Relaxed structures: Hf3TiAl2C2

Biaxial strain was applied to Hf3TiAl2C2 in the (10-10) plane. Positive strain is tensile. The atoms and the rest of the lattice relaxed, so that the only stress is the imposed one.

Hf3TiAl2C2 (P3m1), relaxed in PBEsol (GPAW):
{"group": "P3m1", "cell": {"a": 3.205, "c": 14.135}, "sites": [["Al", "1a", 0, 0, 0.7473], ["Al", "1c", "2/3", "1/3", 0.258], ["C", "1b", "1/3", "2/3", 0.0023], ["C", "1b", "1/3", "2/3", 0.4911], ["Hf", "1a", 0, 0, 0.0915], ["Hf", "1c", "2/3", "1/3", 0.5812], ["Hf", "1c", "2/3", "1/3", 0.9136], ["Ti", "1a", 0, 0, 0.4149]]}

Hf3TiAl2C2 (P3m1), -1.5% biaxial strain in the (10-10) plane, relaxed in r2SCAN (VASP):
{"group": "Cm", "cell": {"a": 5.608, "b": 3.168, "c": 13.956, "beta": 90.03}, "sites": [["Al", "2a", 0.1706, 0.5, 0.7423], ["Al", "2a", 0.4957, 0.5, 0.2526], ["C", "2a", 0.3332, 0, 0.9978], ["C", "2a", 0.3341, 0, 0.5083], ["Hf", "2a", 0.0003, 0, 0.9076], ["Hf", "2a", 0.166, 0.5, 0.0873], ["Hf", "2a", 0.1664, 0.5, 0.4177], ["Ti", "2a", 0.0004, 0, 0.5864]]}

Hf3TiAl2C2 (P3m1), -1.5% biaxial strain in the (10-10) plane, relaxed in PBEsol (GPAW):
{"group": "Cm", "cell": {"a": 5.591, "b": 3.157, "c": 13.923, "beta": 90.03}, "sites": [["Al", "2a", 0.1711, 0.5, 0.7417], ["Al", "2a", 0.4952, 0.5, 0.2528], ["C", "2a", 0.3332, 0, 0.9975], ["C", "2a", 0.3341, 0, 0.5093], ["Hf", "2a", 0.0006, 0, 0.9072], ["Hf", "2a", 0.1656, 0.5, 0.0872], ["Hf", "2a", 0.1662, 0.5, 0.4181], ["Ti", "2a", 0.0008, 0, 0.5861]]}

Hf3TiAl2C2 (P3m1), -0.75% biaxial strain in the (10-10) plane, relaxed in r2SCAN (VASP):
{"group": "Cm", "cell": {"a": 5.589, "b": 3.192, "c": 14.063, "beta": 90.02}, "sites": [["Al", "2a", 0.1685, 0.5, 0.7424], ["Al", "2a", 0.4979, 0.5, 0.2526], ["C", "2a", 0.3333, 0, 0.9979], ["C", "2a", 0.3337, 0, 0.5081], ["Hf", "2a", 0.0002, 0, 0.9082], ["Hf", "2a", 0.1663, 0.5, 0.0869], ["Hf", "2a", 0.1665, 0.5, 0.418], ["Ti", "2a", 0.0002, 0, 0.5859]]}

Hf3TiAl2C2 (P3m1), -0.75% biaxial strain in the (10-10) plane, relaxed in PBEsol (GPAW):
{"group": "Cm", "cell": {"a": 5.571, "b": 3.181, "c": 14.029, "beta": 90.01}, "sites": [["Al", "2a", 0.1688, 0.5, 0.7418], ["Al", "2a", 0.4976, 0.5, 0.2528], ["C", "2a", 0.3333, 0, 0.9976], ["C", "2a", 0.3337, 0, 0.5091], ["Hf", "2a", 0.0003, 0, 0.9078], ["Hf", "2a", 0.1662, 0.5, 0.0868], ["Hf", "2a", 0.1664, 0.5, 0.4184], ["Ti", "2a", 0.0004, 0, 0.5856]]}

Hf3TiAl2C2 (P3m1), +0.75% biaxial strain in the (10-10) plane, relaxed in r2SCAN (VASP):
{"group": "Cm", "cell": {"a": 5.553, "b": 3.24, "c": 14.275, "beta": 90.02}, "sites": [["Al", "2a", 0.3351, 0, 0.7427], ["Al", "2a", 0.498, 0.5, 0.2525], ["C", "2a", 0.1666, 0.5, 0.998], ["C", "2a", 0.167, 0.5, 0.5078], ["Hf", "2a", 0.0001, 0, 0.9094], ["Hf", "2a", 0.333, 0, 0.086], ["Hf", "2a", 0.3332, 0, 0.4187], ["Ti", "2a", 0.0002, 0, 0.5848]]}

Hf3TiAl2C2 (P3m1), +0.75% biaxial strain in the (10-10) plane, relaxed in PBEsol (GPAW):
{"group": "Cm", "cell": {"a": 5.533, "b": 3.229, "c": 14.241, "beta": 90.02}, "sites": [["Al", "2a", 0.0023, 0, 0.7473], ["Al", "2a", 0.1646, 0.5, 0.2579], ["C", "2a", 0.333, 0, 0.4913], ["C", "2a", 0.3334, 0, 0.0022], ["Hf", "2a", 0.1669, 0.5, 0.5808], ["Hf", "2a", 0.1671, 0.5, 0.914], ["Hf", "2a", 0.4997, 0.5, 0.0909], ["Ti", "2a", 0.4996, 0.5, 0.4155]]}

Hf3TiAl2C2 (P3m1), +1.5% biaxial strain in the (10-10) plane, relaxed in r2SCAN (VASP):
{"group": "Cm", "cell": {"a": 5.536, "b": 3.265, "c": 14.382, "beta": 90.03}, "sites": [["Al", "2a", 0.3368, 0, 0.7428], ["Al", "2a", 0.4961, 0.5, 0.2525], ["C", "2a", 0.1665, 0.5, 0.9981], ["C", "2a", 0.1674, 0.5, 0.5076], ["Hf", "2a", 0.0002, 0, 0.91], ["Hf", "2a", 0.3327, 0, 0.0856], ["Hf", "2a", 0.3332, 0, 0.4191], ["Ti", "2a", 0.0004, 0, 0.5843]]}

Hf3TiAl2C2 (P3m1), +1.5% biaxial strain in the (10-10) plane, relaxed in PBEsol (GPAW):
{"group": "Cm", "cell": {"a": 5.514, "b": 3.253, "c": 14.347, "beta": 90.03}, "sites": [["Al", "2a", 0.3373, 0, 0.7422], ["Al", "2a", 0.4956, 0.5, 0.2527], ["C", "2a", 0.1665, 0.5, 0.9979], ["C", "2a", 0.1674, 0.5, 0.5085], ["Hf", "2a", 0.0005, 0, 0.9097], ["Hf", "2a", 0.3324, 0, 0.0855], ["Hf", "2a", 0.3329, 0, 0.4195], ["Ti", "2a", 0.0007, 0, 0.584]]}

Hf3TiAl2C2 (P3m1), +1.5% biaxial strain in the (10-10) plane, other dimensions held, relaxed in r2SCAN (VASP):
{"group": "Cm", "cell": {"a": 5.571, "b": 3.265, "c": 14.382, "beta": 90.0}, "sites": [["Al", "2a", 0.3357, 0, 0.2572], ["Al", "2a", 0.4973, 0.5, 0.7476], ["C", "2a", 0.1666, 0.5, 0.0019], ["C", "2a", 0.1672, 0.5, 0.4925], ["Hf", "2a", 0.0002, 0, 0.0898], ["Hf", "2a", 0.3329, 0, 0.9145], ["Hf", "2a", 0.3333, 0, 0.5808], ["Ti", "2a", 0.0002, 0, 0.4158]]}

Hf3TiAl2C2 (P3m1), +1.5% biaxial strain in the (10-10) plane, other dimensions held, relaxed in PBEsol (GPAW):
{"group": "Cm", "cell": {"a": 5.551, "b": 3.253, "c": 14.347, "beta": 90.0}, "sites": [["Al", "2a", 0.003, 0, 0.2527], ["Al", "2a", 0.164, 0.5, 0.7423], ["C", "2a", 0.3328, 0, 0.5084], ["C", "2a", 0.3334, 0, 0.9979], ["Hf", "2a", 0.1669, 0.5, 0.4197], ["Hf", "2a", 0.1673, 0.5, 0.0854], ["Hf", "2a", 0.4996, 0.5, 0.9099], ["Ti", "2a", 0.4996, 0.5, 0.5838]]}
